Relaxed structures: Ge6SiC

One point defect at a time was put into Ge6SiC: C vacancy; Ge vacancy (site 1 of 6); Ge vacancy (site 6 of 6). The perfect cell has 32 atoms. Its lattice was held, and the atoms relaxed.

Ge6SiC (P1), relaxed in PBEsol:
32
Lattice="-6.2882 -5.6288 0.0053 -5.1394 1.8763 -6.4815 1.1488 -7.5051 -6.4869" pbc="T T T"
Ge -9.711 -9.382 -11.71
Ge -7.309 -9.381 -11.328
Ge -6.77 -7.504 -9.98
Si -4.45 -7.505 -9.435
Si -4.45 -3.753 -9.435
C -4.03 -9.382 -8.559
C -4.03 -5.629 -8.559
C -4.03 -1.876 -8.559
Ge -8.346 -7.505 -8.169
Ge -2.058 -5.629 -8.175
Ge -8.346 -3.752 -8.169
Ge -7.459 -9.381 -6.988
Ge -1.171 -7.505 -6.993
Ge -7.459 -5.629 -6.988
Ge -7.459 -1.876 -6.988
Ge -5.027 -9.382 -6.751
Ge -5.027 -5.63 -6.751
Ge -5.027 -1.877 -6.751
Ge -4.571 -7.506 -5.229
Ge -4.571 -3.753 -5.229
Ge -4.571 -0.001 -5.229
Ge -2.169 -7.504 -4.847
Ge -8.458 -5.628 -4.842
Ge -2.169 -3.752 -4.847
Ge -1.63 -5.628 -3.499
Ge -7.918 -3.752 -3.494
Ge -1.63 -1.876 -3.499
Si -5.599 -7.505 -2.948
Si -5.599 -3.753 -2.948
C -5.179 -5.629 -2.072
Ge -3.207 -1.876 -1.688
Ge -6.176 -5.63 -0.265

A neutral C vacancy in Ge6SiC (P1), 32-atom cell, relaxed in PBEsol:
31
Lattice="-6.2882 -5.6288 0.0053 -5.1394 1.8763 -6.4815 1.1488 -7.5051 -6.4869" pbc="T T T"
Ge -9.664 -9.329 -11.761
Ge -7.295 -9.48 -11.199
Ge -6.709 -7.478 -10.018
Ge -6.794 -11.232 -9.538
Si -4.393 -7.885 -9.517
Si -4.35 -3.41 -9.524
C -3.939 -9.553 -8.562
C -10.232 -7.359 -8.551
Ge -3.529 -5.693 -8.433
Ge -8.246 -7.498 -8.124
Ge -8.262 -3.754 -8.148
Ge -7.439 -9.703 -7.321
Ge -1.278 -7.127 -7.342
Ge -7.398 -1.879 -6.888
Ge -4.999 -9.351 -6.786
Ge -7.448 -5.61 -6.816
Ge -4.951 -1.897 -6.766
Ge -5.044 -5.648 -6.479
Ge -4.575 -0.044 -5.254
Ge -4.502 -3.725 -5.152
Ge -4.454 -7.55 -5.132
Ge -2.002 -7.464 -4.987
Ge -2.068 -3.783 -5.022
Ge -8.503 -5.512 -4.654
Ge -1.563 -1.918 -3.553
Ge -1.551 -5.6 -3.529
Si -5.523 -7.45 -2.918
Si -5.526 -3.821 -2.906
C -5.111 -5.638 -2.039
Ge -3.116 -1.867 -1.664
Ge -6.253 -5.617 -0.264

A neutral Ge vacancy (site 1 of 6) in Ge6SiC (P1), 32-atom cell, relaxed in PBEsol (doubtful: the result may have an error that comes from the set-up or the analysis):
31
Lattice="-6.2882 -5.6288 0.0053 -5.1394 1.8763 -6.4815 1.1488 -7.5051 -6.4869" pbc="T T T"
Ge -9.775 -9.846 -11.67
Ge -7.368 -9.448 -11.33
Ge -6.818 -7.509 -10.009
Si -4.494 -7.539 -9.392
Si -4.413 -3.808 -9.4
C -4.044 -9.464 -8.535
C -4.07 -5.676 -8.482
C -4.04 -1.737 -8.529
Ge -8.368 -7.481 -8.163
Ge -8.369 -3.732 -8.219
Ge -2.096 -5.801 -8.07
Ge -7.503 -9.439 -7.014
Ge -0.695 -7.526 -6.967
Ge -7.485 -5.597 -6.959
Ge -7.472 -1.825 -7.01
Ge -5.054 -9.623 -6.739
Ge -5.048 -5.628 -6.695
Ge -5.036 -1.624 -6.743
Ge -4.577 -7.621 -5.253
Ge -4.577 -3.622 -5.249
Ge -4.685 0.439 -5.168
Ge -2.159 -7.517 -4.971
Ge -8.57 -5.574 -4.823
Ge -2.18 -3.736 -4.812
Ge -1.576 -5.675 -3.534
Ge -1.661 -1.823 -3.467
Ge -7.903 -3.763 -3.41
Si -5.583 -7.381 -2.993
Si -5.563 -3.819 -2.981
C -5.008 -5.603 -2.467
Ge -3.241 -1.743 -1.604

A neutral Ge vacancy (site 6 of 6) in Ge6SiC (P1), 32-atom cell, relaxed in PBEsol:
31
Lattice="-6.2882 -5.6288 0.0053 -5.1394 1.8763 -6.4815 1.1488 -7.5051 -6.4869" pbc="T T T"
Ge -9.567 -9.323 -11.77
Ge -7.259 -9.794 -10.945
Ge -6.735 -7.533 -10.043
Si -4.456 -3.707 -9.496
Si -4.409 -7.244 -9.412
C -3.989 -5.451 -8.663
Ge -1.928 -5.53 -8.647
C -4.04 -1.982 -8.53
C -3.918 -8.687 -8.326
Ge -8.334 -7.472 -8.158
Ge -8.398 -3.808 -8.194
Ge -1.084 -7.347 -7.153
Ge -7.416 -9.431 -7.084
Ge -4.985 -9.27 -6.812
Ge -7.49 -5.605 -6.848
Ge -5.002 -5.591 -6.848
Ge -7.634 -1.88 -6.85
Ge -5.08 -1.903 -6.683
Ge -4.617 -7.466 -5.191
Ge -4.721 -3.853 -5.152
Ge -4.384 0.037 -5.135
Ge -2.198 -7.516 -4.983
Ge -2.29 -3.792 -4.949
Ge -8.17 -5.214 -4.457
Ge -1.652 -5.639 -3.536
Ge -1.666 -1.912 -3.548
Si -6.041 -4.468 -3.048
Si -5.631 -7.744 -2.906
C -5.218 -6.004 -2.111
Ge -3.257 -1.81 -1.684
Ge -6.118 -5.678 -0.268
